Relaxed structures: CsRbSnF6

Films of CsRbSnF6 with (11-20) faces were cut to different thicknesses. Each has the bulk's composition, and bare surfaces. The in-plane lattice was held at the bulk's, and all atoms relaxed.

The (11-20) surface of CsRbSnF6 (P3m1), 6.2 Å film, relaxed in PBEsol (Quantum ESPRESSO):
18
Lattice="10.7074 0 0 0 4.9201 0 0 0 18.9708" pbc="T T F"
F 6.122 3.755 6.806
F 4.411 1.149 6.897
Cs 8.758 3.39 7.76
Rb 2.073 1.582 8.145
F 7.064 1.003 8.178
Sn 5.332 4.908 8.169
F 3.609 3.906 8.356
F 10.021 1.102 9.249
F 0.793 3.807 9.325
F 6.146 3.807 9.646
F 4.667 1.102 9.721
F 8.963 3.906 10.614
F 1.71 1.003 10.793
Rb 7.427 1.582 10.826
Sn 10.685 4.908 10.802
Cs 3.404 3.39 11.21
F 9.765 1.149 12.074
F 0.768 3.755 12.165

The (11-20) surface of CsRbSnF6 (P3m1), 9.3 Å film, relaxed in PBEsol (Quantum ESPRESSO):
27
Lattice="10.7074 0 0 0 4.9201 0 0 0 22.0609" pbc="T T F"
F 6.228 3.832 6.561
F 4.411 1.198 6.675
Sn 5.342 0.007 7.907
Cs 8.698 3.355 7.981
F 7.061 1.028 8.098
F 3.609 3.921 8.059
Rb 2.148 1.588 8.202
F 4.6 1.087 9.447
F 6.134 3.785 9.372
F 9.901 1.065 9.572
F 0.799 3.795 9.574
F 1.65 1.057 11.03
Rb 7.01 1.366 11.03
Cs 3.672 3.516 11.03
F 9.017 3.815 11.03
Sn 10.691 4.885 11.03
F 9.901 1.065 12.489
F 0.799 3.795 12.487
F 4.6 1.087 12.613
F 6.134 3.785 12.689
Rb 2.148 1.588 13.859
F 7.061 1.028 13.963
F 3.609 3.921 14.002
Cs 8.698 3.355 14.08
Sn 5.342 0.007 14.154
F 4.411 1.198 15.386
F 6.228 3.832 15.5

The (11-20) surface of CsRbSnF6 (P3m1), 12.4 Å film, relaxed in PBEsol (Quantum ESPRESSO):
36
Lattice="10.7074 0 0 0 4.9201 0 0 0 25.151" pbc="T T F"
F 6.192 3.817 6.658
F 4.446 1.188 6.786
Cs 8.701 3.331 7.882
Sn 5.344 4.908 8.036
F 7.066 1.004 8.205
Rb 2.155 1.594 8.181
F 3.612 3.912 8.179
F 10.006 1.074 9.323
F 0.851 3.797 9.451
F 6.136 3.757 9.487
F 4.611 1.07 9.58
F 9.022 3.852 10.821
Sn 10.699 4.919 10.849
F 1.655 1.088 10.944
Rb 7.041 1.431 11.072
Cs 3.604 3.482 11.172
F 9.809 1.129 12.219
F 0.772 3.849 12.336
F 6.125 3.849 12.815
F 4.455 1.129 12.932
Cs 8.958 3.482 13.979
Rb 1.687 1.431 14.079
F 7.008 1.088 14.207
F 3.668 3.852 14.33
Sn 5.345 4.919 14.302
F 9.964 1.07 15.571
F 0.782 3.757 15.664
F 6.205 3.797 15.7
F 4.652 1.074 15.828
F 1.712 1.004 16.946
Rb 7.508 1.594 16.97
F 8.966 3.912 16.972
Sn 10.698 4.908 17.115
Cs 3.347 3.331 17.269
F 9.799 1.188 18.365
F 0.838 3.817 18.493
